Triclinic Cs2KLa3Te5Se from first principles

Cs2KLa3Te5Se was modelled from CsAcTe2 (R-3m) by replacing 33.3% of the Cs by K in an ordered pattern, then replacing Ac by La, then replacing 16.7% of the Te by Se in an ordered pattern.

The geometry is from r2SCAN (our DFT code, 500 eV cutoff). Single-point runs followed with the hybrid HSE06 (VASP). Values from PBEsol (our DFT code) follow a separate relaxation.

Computing times, on virtual CPUs of a shared AMD EPYC server
Method | k-points | One run
r2SCAN (our DFT code) | 4×4×3 | 2.6 min on 2 CPUs
PBEsol (our DFT code) | 4×4×3 | 2.4 min on 1 CPU
HSE06 (VASP) | 2×2×2 | not given
HISS+SOC (our DFT code) | 2×2×2 | 3.1 min on 12 CPUs
One run is the wall time to compute the 12-atom cell from scratch, at fixed geometry with those k-points, plus any analysis of its bands, orbitals and charges, which differs between methods.

Spin-orbit coupling is left out of the properties listed below, though the crystal holds Te.

Band gap (eV): r2SCAN gives 2.08, HSE06 gives 2.36, PBEsol gives 1.61
Formation energy (eV/atom): r2SCAN gives −1.812, PBEsol gives −1.503
Volume per atom (Å³): r2SCAN gives 41.50, PBEsol gives 39.53
Mean static permittivity: r2SCAN gives 12.2, PBEsol gives 13.3

In r2SCAN the gap is indirect; the valence edge is mainly Te p; the conduction edge is mainly La d. LDA in the program GPAW has no result, as it didn't converge within the allowed steps.

At 0 K, r2SCAN finds no imaginary vibration at the zone centre. Its r2SCAN energy of mixing from Cs2KLa3Te6 and Cs2KLa3Se6 in the C2/m structure is +4 meV/atom.

The crystal is triclinic (P1). Its primitive cell in fractional coordinates:
a, b, c = 8.159, 8.162, 9.036 Å; α, β, γ = 82.2°, 107.12°, 120.01°
Se 0.8932 0.3364 0.6781
Te 0.2296 0.004 0.7086
Te 0.5762 0.6765 0.709
Te 0.7687 0.9938 0.2962
Te 0.1059 0.676 0.3004
Te 0.4227 0.3262 0.2963
K 0.002 0.9972 0.0055
Cs 0.3153 0.651 0.9944
Cs 0.6815 0.3334 0.9963
La 0.5124 0.0115 0.5062
La 0.8328 0.6583 0.5033
La 0.1598 0.3356 0.5058